Crystal record: LaNi4Al8 (I4/mmm)

The starting structure is that of GdFe4Al8 (I4/mmm), with Fe replaced by Ni, and Gd replaced by La.

VASP relaxed the atoms and the lattice in PBE, with PBE PAW potentials (Al, Ni_pv, La), a 520 eV cutoff, Gaussian smearing of 0.1 eV and 6×6×6 k-points along the computed cell's own vectors. The spins are collinear and spin–orbit coupling is left out, so no moment has an orbital part. An atom's moment is the part within a sphere round it, so the atoms' moments needn't add up to the cell's.

Computing times, on virtual CPUs of a shared Intel Xeon server
Method | k-points | Work | Runs | Total CPU time
PBE (VASP) | 6×6×6 | 1 cell of 13 atoms, relaxed | 6 | 4.1 h
A total includes any relaxation, mostly from another method's geometry, and further runs for band edges, spin states, other properties or references, whose cells and meshes can differ.

The PBE formation energy is against the pure elements, each relaxed by the same method, and has no fitted corrections. In a test on known compounds, such values lay typically 0.05 eV per atom from measured enthalpies, and over 0.18 in one case of ten. It doesn't show whether the crystal is stable against other compounds.

Net spin moment of the 13-atom cell: PBE gives 0.00 μB
Formation energy: PBE gives −0.560 eV/atom
Volume: PBE gives 14.93 Å³ per atom

In PBE the state given has no atom with a moment of 0.1 μB or more, and no gap or one of under 0.1 eV. Its spins started with sizes of 1.5 μB on Ni. The crystal was first relaxed from a start with parallel spins, and two other patterns of signs were then tried at that geometry. Both ended with much the same moments as the first. An order that wasn't tried may lie lower. The relaxation kept the symmetry of the atoms and their starting spins. Any distortions of under 0.02 Å were then averaged out.

The crystal is tetragonal, I4/mmm (No. 139), with a = 8.714 Å, c = 5.113 Å. These and the sites are of the conventional cell, and the computed one has 13 atoms.

Element | Site | Position | Spin moment in PBE (μB)
Al | 8i | 0, 0.3463, 0 | 0.00
Al | 8j | 0, 0.2252, 1/2 | 0.00
Ni | 8f | 1/4, 1/4, 1/4 | 0.00
La | 2a | 0, 0, 0 | 0.00